Relaxed structures: LaRhSn

In LaRhSn, a fraction x of the Sn atoms was replaced by Sb. Every composition used one cell of 9 atoms with 3 of these sites, and the atoms and the lattice relaxed.

LaRhSn (P-62m), relaxed in PBEsol (VASP):
{"group": "P-62m", "cell": {"a": 7.41, "c": 4.211}, "sites": [["La", "3f", 0, 0.5828, 0], ["Rh", "1a", 0, 0, 0], ["Rh", "2d", "1/3", "2/3", 0.5], ["Sn", "3g", 0, 0.2459, 0.5]]}

LaRhSn (P-62m), relaxed in PBE (SIESTA):
{"group": "P-62m", "cell": {"a": 7.585, "c": 4.257}, "sites": [["La", "3f", 0, 0.5849, 0], ["Rh", "1a", 0, 0, 0], ["Rh", "2d", "1/3", "2/3", 0.5], ["Sn", "3g", 0, 0.2472, 0.5]]}

La3Rh3Sn2Sb (Amm2), relaxed in PBE (SIESTA):
{"group": "Amm2", "cell": {"a": 4.204, "b": 13.189, "c": 7.646}, "sites": [["La", "2a", 0, 0, 0.4135], ["La", "4d", 0, 0.2075, 0.7933], ["Rh", "2a", 0, 0, 0.9975], ["Rh", "4e", 0.5, 0.1665, 0.4997], ["Sb", "2b", 0.5, 0, 0.7494], ["Sn", "4e", 0.5, 0.1247, 0.1269]]}

La3Rh3SnSb2 (Amm2), relaxed in PBE (SIESTA):
{"group": "Amm2", "cell": {"a": 4.168, "b": 13.308, "c": 7.648}, "sites": [["La", "2a", 0, 0, 0.5868], ["La", "4d", 0, 0.2052, 0.2068], ["Rh", "2a", 0, 0, 0.9953], ["Rh", "4e", 0.5, 0.1668, 0.4999], ["Sb", "4e", 0.5, 0.1276, 0.8753], ["Sn", "2b", 0.5, 0, 0.2539]]}

LaRhSb (P-62m), relaxed in PBE (SIESTA):
{"group": "P-62m", "cell": {"a": 7.669, "c": 4.189}, "sites": [["La", "3f", 0, 0.5934, 0], ["Rh", "1a", 0, 0, 0], ["Rh", "2d", "1/3", "2/3", 0.5], ["Sb", "3g", 0, 0.2588, 0.5]]}
